Relaxed structures: CsVBr6

In CsVBr6, every Cs atom was replaced by K, Rb or Tl. Each began in the structure of CsVBr6, and the atoms and the lattice relaxed within its symmetry.

CsVBr6 (C2/m), relaxed in r2SCAN (our DFT code):
{"group": "C2/m", "cell": {"a": 10.871, "b": 7.38, "c": 8.846, "beta": 125.46}, "sites": [["Br", "4i", 0.2089, 0.5, 0.475], ["Br", "8j", 0.1253, 0.2639, 0.7396], ["Cs", "2a", 0, 0, 0], ["V", "2d", 0, 0.5, 0.5]]}

CsVBr6 (C2/m), relaxed in N12 (VASP):
{"group": "C2/m", "cell": {"a": 11.054, "b": 7.714, "c": 8.818, "beta": 125.83}, "sites": [["Br", "4i", 0.1991, 0.5, 0.4669], ["Br", "8j", 0.1274, 0.2762, 0.7386], ["Cs", "2a", 0, 0, 0], ["V", "2d", 0, 0.5, 0.5]]}

CsVBr6 (C2/m), relaxed in rev-vdW-DF2 (CP2K):
{"group": "C2/m", "cell": {"a": 10.876, "b": 7.183, "c": 8.756, "beta": 125.61}, "sites": [["Br", "4i", 0.2055, 0.5, 0.4644], ["Br", "8j", 0.1307, 0.2555, 0.7427], ["Cs", "2a", 0, 0, 0], ["V", "2d", 0, 0.5, 0.5]]}

KVBr6 (C2/m), relaxed in PBEsol (our DFT code):
{"group": "C2/m", "cell": {"a": 9.967, "b": 7.262, "c": 8.424, "beta": 124.53}, "sites": [["Br", "4i", 0.2416, 0, 0.5078], ["Br", "8j", 0.1144, 0.2396, 0.7485], ["K", "2a", 0, 0, 0], ["V", "2c", 0, 0, 0.5]]}

KVBr6 (C2/m), relaxed in N12 (VASP):
{"group": "C2/m", "cell": {"a": 10.466, "b": 7.869, "c": 8.335, "beta": 122.56}, "sites": [["Br", "4i", 0.2263, 0, 0.497], ["Br", "8j", 0.1059, 0.2198, 0.7439], ["K", "2a", 0, 0, 0], ["V", "2c", 0, 0, 0.5]]}

KVBr6 (C2/m), relaxed in HSE06 (our DFT code):
{"group": "C2/m", "cell": {"a": 10.726, "b": 7.871, "c": 8.39, "beta": 122.78}, "sites": [["Br", "4i", 0.2216, 0, 0.499], ["Br", "8j", 0.1039, 0.22, 0.7437], ["K", "2a", 0, 0, 0], ["V", "2c", 0, 0, 0.5]]}

RbVBr6 (C2/m), relaxed in N12 (VASP):
{"group": "C2/m", "cell": {"a": 10.561, "b": 7.686, "c": 8.851, "beta": 126.57}, "sites": [["Br", "4i", 0.2328, 0, 0.5161], ["Br", "8j", 0.1124, 0.2251, 0.7414], ["Rb", "2a", 0, 0, 0], ["V", "2c", 0, 0, 0.5]]}

RbVBr6 (C2/m), relaxed in HSE06 (our DFT code):
{"group": "C2/m", "cell": {"a": 10.677, "b": 7.803, "c": 8.891, "beta": 126.75}, "sites": [["Br", "4i", 0.2141, 0.5, 0.4838], ["Br", "8j", 0.1283, 0.2783, 0.7417], ["Rb", "2a", 0, 0, 0], ["V", "2d", 0, 0.5, 0.5]]}

TlVBr6 (C2/m), relaxed in PBEsol (our DFT code):
{"group": "C2/m", "cell": {"a": 10.291, "b": 7.236, "c": 7.898, "beta": 120.48}, "sites": [["Br", "4i", 0.2251, 0, 0.4804], ["Br", "8j", 0.1048, 0.2386, 0.7523], ["Tl", "2a", 0, 0, 0], ["V", "2c", 0, 0, 0.5]]}

TlVBr6 (C2/m), relaxed in HSE06 (our DFT code) (doubtful: it relaxed to a cell whose proportions differ from the given one's by over 8%):
{"group": "C2/m", "cell": {"a": 11.156, "b": 7.989, "c": 8.085, "beta": 119.96}, "sites": [["Br", "4i", 0.2047, 0, 0.4732], ["Br", "8j", 0.1, 0.2154, 0.7442], ["Tl", "2a", 0, 0, 0], ["V", "2c", 0, 0, 0.5]]}

TlVBr6 (C2/m), relaxed in rev-vdW-DF2 (CP2K):
{"group": "C2/m", "cell": {"a": 10.162, "b": 7.249, "c": 8.303, "beta": 122.84}, "sites": [["Br", "4i", 0.2387, 0, 0.504], ["Br", "8j", 0.1077, 0.2426, 0.7506], ["Tl", "2a", 0, 0, 0], ["V", "2c", 0, 0, 0.5]]}

RbVBr6 (C2/m), held on the lattice of CsVBr6, relaxed in r2SCAN (our DFT code):
{"group": "C2/m", "cell": {"a": 10.873, "b": 7.381, "c": 8.845, "beta": 125.46}, "sites": [["Br", "4i", 0.2125, 0.5, 0.4826], ["Br", "8j", 0.1233, 0.2643, 0.7413], ["Rb", "2a", 0, 0, 0], ["V", "2d", 0, 0.5, 0.5]]}

RbVBr6 (C2/m), held on the lattice of CsVBr6, relaxed in PBEsol (our DFT code):
{"group": "C2/m", "cell": {"a": 10.654, "b": 7.146, "c": 8.715, "beta": 125.81}, "sites": [["Br", "4i", 0.2131, 0.5, 0.4776], ["Br", "8j", 0.1287, 0.2578, 0.7436], ["Rb", "2a", 0, 0, 0], ["V", "2d", 0, 0.5, 0.5]]}

RbVBr6 (C2/m), held on the lattice of CsVBr6, relaxed in N12 (VASP):
{"group": "C2/m", "cell": {"a": 11.06, "b": 7.708, "c": 8.832, "beta": 125.88}, "sites": [["Br", "4i", 0.2018, 0.5, 0.4727], ["Br", "8j", 0.1263, 0.2764, 0.7398], ["Rb", "2a", 0, 0, 0], ["V", "2d", 0, 0.5, 0.5]]}

RbVBr6 (C2/m), held on the lattice of CsVBr6, relaxed in HSE06 (our DFT code):
{"group": "C2/m", "cell": {"a": 11.197, "b": 7.749, "c": 8.812, "beta": 125.7}, "sites": [["Br", "4i", 0.1989, 0.5, 0.4717], ["Br", "8j", 0.1244, 0.2774, 0.7404], ["Rb", "2a", 0, 0, 0], ["V", "2d", 0, 0.5, 0.5]]}
